Relaxed structures: AlB3N2P2

In AlB3N2P2, every Al atom was replaced by Ga or In. Each began in the structure of AlB3N2P2, and the atoms and the lattice relaxed within its symmetry.

AlB3N2P2 (P3m1), unstable to distortion according to a learned potential, relaxed in PBE+D3(BJ) (VASP):
{"group": "P3m1", "cell": {"a": 2.571, "c": 15.873}, "sites": [["Al", "1a", 0, 0, 0.7974], ["B", "1a", 0, 0, 0.1514], ["B", "1a", 0, 0, 0.3617], ["B", "1a", 0, 0, 0.6591], ["N", "1b", "1/3", "2/3", 0.3616], ["N", "1c", "2/3", "1/3", 0.1517], ["P", "1b", "1/3", "2/3", 0.9421], ["P", "1c", "2/3", "1/3", 0.575]]}

GaB3N2P2 (P3m1), unstable to distortion according to a learned potential, relaxed in PBE+D3(BJ) (VASP):
{"group": "P3m1", "cell": {"a": 2.558, "c": 16.478}, "sites": [["B", "1a", 0, 0, 0.1607], ["B", "1a", 0, 0, 0.363], ["B", "1a", 0, 0, 0.6497], ["Ga", "1a", 0, 0, 0.7811], ["N", "1b", "1/3", "2/3", 0.363], ["N", "1c", "2/3", "1/3", 0.1611], ["P", "1b", "1/3", "2/3", 0.9528], ["P", "1c", "2/3", "1/3", 0.5685]]}

InB3N2P2 (P3m1), unstable to distortion according to a learned potential, relaxed in PBE+D3(BJ) (VASP):
{"group": "P3m1", "cell": {"a": 2.621, "c": 17.001}, "sites": [["B", "1a", 0, 0, 0.1657], ["B", "1a", 0, 0, 0.3631], ["B", "1a", 0, 0, 0.6388], ["In", "1a", 0, 0, 0.7767], ["N", "1b", "1/3", "2/3", 0.3631], ["N", "1c", "2/3", "1/3", 0.166], ["P", "1b", "1/3", "2/3", 0.9628], ["P", "1c", "2/3", "1/3", 0.5637]]}
